Relaxed structures: AgS2

Sheets with different numbers of (001) layers were taken from layered AgS2, stacked as in the bulk. Each sheet stands free in vacuum, and its atoms and in-plane lattice relaxed.

AgS2 (Fmmm), relaxed in r2SCAN+D3(BJ):
{"group": "Fmmm", "cell": {"a": 3.709, "b": 10.517, "c": 12.686}, "sites": [["Ag", "8h", 0, 0.1353, 0], ["S", "16m", 0, 0.0961, 0.3648]]}

AgS2 (Fmmm), relaxed in rVV10:
{"group": "Fmmm", "cell": {"a": 3.794, "b": 10.761, "c": 12.625}, "sites": [["Ag", "8h", 0, 0.1357, 0], ["S", "16m", 0, 0.0954, 0.3615]]}

A sheet of AgS2 (Fmmm), 1 layer, relaxed in r2SCAN+D3(BJ):
6
Lattice="5.6238 0.046 0 -1.2146 3.4451 0 0 0 16.497" pbc="T T F"
S 1.553 0.547 6.518
S 3.464 1.221 6.518
Ag 0.558 2.134 8.248
Ag 3.243 3.08 8.248
S 1.553 0.547 9.979
S 3.464 1.221 9.979

A sheet of AgS2 (Fmmm), 1 layer, relaxed in rVV10:
6
Lattice="5.7464 0.057 0 -1.2348 3.5025 0 0 0 16.497" pbc="T T F"
S 1.595 0.562 6.485
S 3.534 1.246 6.485
Ag 0.575 2.172 8.248
Ag 3.319 3.139 8.248
S 1.595 0.562 10.012
S 3.534 1.246 10.012

A sheet of AgS2 (Fmmm), 2 layers, relaxed in r2SCAN+D3(BJ):
12
Lattice="5.6007 0.0288 0 -1.2203 3.4613 0 0 0 22.8089" pbc="T T F"
S 1.54 0.543 6.43
S 3.451 1.217 6.43
Ag 0.544 2.138 8.159
Ag 3.226 3.083 8.159
S 1.541 0.543 9.881
S 3.45 1.216 9.881
S 0.931 2.274 12.928
S 2.84 2.947 12.928
Ag 1.154 0.407 14.65
Ag 3.836 1.352 14.65
S 0.93 2.274 16.378
S 2.841 2.947 16.378

A sheet of AgS2 (Fmmm), 2 layers, relaxed in rVV10:
12
Lattice="5.7227 0.0309 0 -1.2459 3.534 0 0 0 22.8089" pbc="T T F"
S 1.581 0.557 6.431
S 3.519 1.241 6.431
Ag 0.553 2.182 8.189
Ag 3.3 3.15 8.189
S 1.582 0.558 9.945
S 3.518 1.24 9.945
S 0.959 2.325 12.864
S 2.895 3.007 12.864
Ag 1.176 0.415 14.62
Ag 3.923 1.383 14.62
S 0.958 2.324 16.378
S 2.896 3.008 16.378

A sheet of AgS2 (Fmmm), 3 layers, relaxed in r2SCAN+D3(BJ):
18
Lattice="5.5911 0.0176 0 -1.2252 3.4752 0 0 0 29.1208" pbc="T T F"
S 1.534 0.541 6.419
S 3.445 1.214 6.419
Ag 0.536 2.142 8.143
Ag 3.218 3.088 8.143
S 1.535 0.541 9.862
S 3.443 1.214 9.862
S 0.923 2.279 12.84
S 2.831 2.951 12.84
Ag 1.145 0.404 14.56
Ag 3.834 1.352 14.56
S 0.923 2.279 16.281
S 2.831 2.951 16.281
S 1.535 0.541 19.259
S 3.443 1.214 19.259
Ag 0.536 2.142 20.978
Ag 3.218 3.088 20.978
S 1.534 0.541 22.702
S 3.445 1.214 22.702

A sheet of AgS2 (Fmmm), 3 layers, relaxed in rVV10:
18
Lattice="5.718 0.0201 0 -1.2516 3.5503 0 0 0 29.1208" pbc="T T F"
S 1.577 0.556 6.429
S 3.516 1.239 6.429
Ag 0.547 2.189 8.182
Ag 3.294 3.157 8.182
S 1.578 0.556 9.934
S 3.514 1.239 9.934
S 0.952 2.332 12.806
S 2.888 3.014 12.806
Ag 1.167 0.411 14.56
Ag 3.926 1.384 14.56
S 0.952 2.332 16.315
S 2.888 3.014 16.315
S 1.578 0.556 19.187
S 3.514 1.239 19.187
Ag 0.547 2.189 20.939
Ag 3.294 3.157 20.939
S 1.577 0.556 22.691
S 3.516 1.239 22.691
